Relaxed structures: Mg2ZnO3

Biaxial strain was applied to Mg2ZnO3 in the (0001) plane. Positive strain is tensile. Indices refer to the conventional cell of the ordered crystal (P-3m1). On the cubic axes of the simpler crystal in which Mg and Zn aren't told apart, (0001) is of the type {111}. The atoms and the rest of the lattice relaxed, so that the only stress is the imposed one.

Mg2ZnO3 (P-3m1), +1% biaxial strain in the (0001) plane, relaxed in PBEsol (VASP):
{"group": "P-3m1", "cell": {"a": 3.027, "c": 7.269}, "sites": [["Mg", "2d", "1/3", "2/3", 0.8337], ["O", "1a", 0, 0, 0], ["O", "2d", "1/3", "2/3", 0.3285], ["Zn", "1b", 0, 0, 0.5]]}

Mg2ZnO3 (P-3m1), +2% biaxial strain in the (0001) plane, relaxed in PBEsol (VASP):
{"group": "P-3m1", "cell": {"a": 3.057, "c": 7.231}, "sites": [["Mg", "2d", "1/3", "2/3", 0.8334], ["O", "1a", 0, 0, 0], ["O", "2d", "1/3", "2/3", 0.3289], ["Zn", "1b", 0, 0, 0.5]]}

Mg2ZnO3 (P-3m1), +3% biaxial strain in the (0001) plane, relaxed in PBEsol (VASP):
{"group": "P-3m1", "cell": {"a": 3.086, "c": 7.192}, "sites": [["Mg", "2d", "1/3", "2/3", 0.8331], ["O", "1a", 0, 0, 0], ["O", "2d", "1/3", "2/3", 0.3293], ["Zn", "1b", 0, 0, 0.5]]}

Mg2ZnO3 (P-3m1), +3% biaxial strain in the (0001) plane, other dimensions held, relaxed in PBEsol (VASP):
{"group": "P-3m1", "cell": {"a": 3.086, "c": 7.308}, "sites": [["Mg", "2d", "1/3", "2/3", 0.8332], ["O", "1a", 0, 0, 0], ["O", "2d", "1/3", "2/3", 0.3292], ["Zn", "1b", 0, 0, 0.5]]}
